Relaxed structures: NbPt2

Films of NbPt2 with (100) faces were cut to different thicknesses. Each has the bulk's composition, and bare surfaces. The in-plane lattice was held at the bulk's, and all atoms relaxed.

NbPt2 (Immm), relaxed in r2SCAN+SOC:
{"group": "Immm", "cell": {"a": 2.808, "b": 3.964, "c": 8.517}, "sites": [["Nb", "2a", 0, 0, 0], ["Pt", "4i", 0, 0, 0.3356]]}

The (100) surface of NbPt2 (Immm), 4.2 Å film, relaxed in r2SCAN:
9
Lattice="8.5211 0 0 0 3.9691 0 0 0 15.7892" pbc="T T F"
Pt 1.366 1.985 6.54
Pt 7.155 1.985 6.54
Nb 4.261 1.985 6.659
Nb 0 0 7.895
Pt 2.863 0 7.895
Pt 5.658 0 7.895
Nb 4.261 1.985 9.131
Pt 1.366 1.985 9.249
Pt 7.155 1.985 9.249

The (100) surface of NbPt2 (Immm), 4.2 Å film, relaxed in PBEsol:
9
Lattice="8.4585 0 0 0 3.9525 0 0 0 15.7892" pbc="T T F"
Pt 1.36 1.976 6.553
Pt 7.098 1.976 6.553
Nb 4.229 1.976 6.659
Nb 0 0 7.895
Pt 2.846 0 7.895
Pt 5.613 0 7.895
Nb 4.229 1.976 9.13
Pt 1.36 1.976 9.236
Pt 7.098 1.976 9.236

The (100) surface of NbPt2 (Immm), 4.2 Å film, relaxed in r2SCAN+SOC:
9
Lattice="8.5172 0 0 0 3.9636 0 0 0 15.7892" pbc="T T F"
Pt 1.374 1.982 6.54
Pt 7.143 1.982 6.54
Nb 4.259 1.982 6.655
Nb 0 0 7.895
Pt 2.862 0 7.895
Pt 5.655 0 7.895
Nb 4.259 1.982 9.134
Pt 1.374 1.982 9.25
Pt 7.143 1.982 9.25

The (100) surface of NbPt2 (Immm), 5.6 Å film, relaxed in r2SCAN:
12
Lattice="8.5211 0 0 0 3.9691 0 0 0 17.1838" pbc="T T F"
Pt 1.358 1.985 6.576
Pt 7.163 1.985 6.576
Nb 4.261 1.985 6.705
Nb 0 0 7.67
Pt 2.878 0 7.704
Pt 5.643 0 7.704
Pt 1.383 1.985 9.48
Nb 4.261 1.985 9.514
Pt 7.139 1.985 9.48
Nb 0 0 10.479
Pt 2.902 0 10.608
Pt 5.619 0 10.608

The (100) surface of NbPt2 (Immm), 5.6 Å film, relaxed in PBEsol:
12
Lattice="8.4585 0 0 0 3.9525 0 0 0 17.1838" pbc="T T F"
Pt 1.363 1.976 6.598
Pt 7.096 1.976 6.598
Nb 4.229 1.976 6.695
Nb 0 0 7.682
Pt 2.862 0 7.728
Pt 5.596 0 7.728
Pt 1.367 1.976 9.456
Nb 4.229 1.976 9.502
Pt 7.091 1.976 9.456
Nb 0 0 10.488
Pt 2.866 0 10.586
Pt 5.592 0 10.586

The (100) surface of NbPt2 (Immm), 5.6 Å film, relaxed in r2SCAN+SOC:
12
Lattice="8.5172 0 0 0 3.9636 0 0 0 17.1838" pbc="T T F"
Pt 1.362 1.982 6.583
Pt 7.155 1.982 6.583
Nb 4.259 1.982 6.689
Nb 0 0 7.674
Pt 2.878 0 7.701
Pt 5.639 0 7.701
Pt 1.38 1.982 9.482
Nb 4.259 1.982 9.51
Pt 7.137 1.982 9.482
Nb 0 0 10.494
Pt 2.896 0 10.601
Pt 5.621 0 10.601

The (100) surface of NbPt2 (Immm), 7.0 Å film, relaxed in r2SCAN:
15
Lattice="8.5211 0 0 0 3.9691 0 0 0 18.5784" pbc="T T F"
Pt 1.368 1.985 6.55
Nb 4.261 1.985 6.648
Pt 7.153 1.985 6.55
Nb 0 0 7.714
Pt 2.878 0 7.738
Pt 5.643 0 7.738
Pt 1.395 1.985 9.289
Nb 4.261 1.985 9.289
Pt 7.126 1.985 9.289
Pt 2.878 0 10.84
Pt 5.643 0 10.84
Nb 0 0 10.865
Nb 4.261 1.985 11.931
Pt 1.368 1.985 12.028
Pt 7.153 1.985 12.028

The (100) surface of NbPt2 (Immm), 7.0 Å film, relaxed in PBEsol:
15
Lattice="8.4585 0 0 0 3.9525 0 0 0 18.5784" pbc="T T F"
Pt 1.366 1.976 6.579
Pt 7.092 1.976 6.579
Nb 4.229 1.976 6.661
Nb 0 0 7.736
Pt 2.856 0 7.768
Pt 5.603 0 7.768
Pt 1.385 1.976 9.289
Nb 4.229 1.976 9.289
Pt 7.073 1.976 9.289
Nb 0 0 10.842
Pt 2.856 0 10.81
Pt 5.603 0 10.81
Nb 4.229 1.976 11.918
Pt 1.366 1.976 11.999
Pt 7.092 1.976 11.999

The (100) surface of NbPt2 (Immm), 7.0 Å film, relaxed in r2SCAN+SOC:
15
Lattice="8.5172 0 0 0 3.9636 0 0 0 18.5784" pbc="T T F"
Pt 1.371 1.982 6.555
Nb 4.259 1.982 6.646
Pt 7.146 1.982 6.555
Nb 0 0 7.712
Pt 2.875 0 7.739
Pt 5.642 0 7.739
Pt 1.397 1.982 9.289
Nb 4.259 1.982 9.289
Pt 7.12 1.982 9.289
Pt 2.875 0 10.84
Pt 5.642 0 10.84
Nb 0 0 10.866
Nb 4.259 1.982 11.933
Pt 1.371 1.982 12.023
Pt 7.146 1.982 12.023
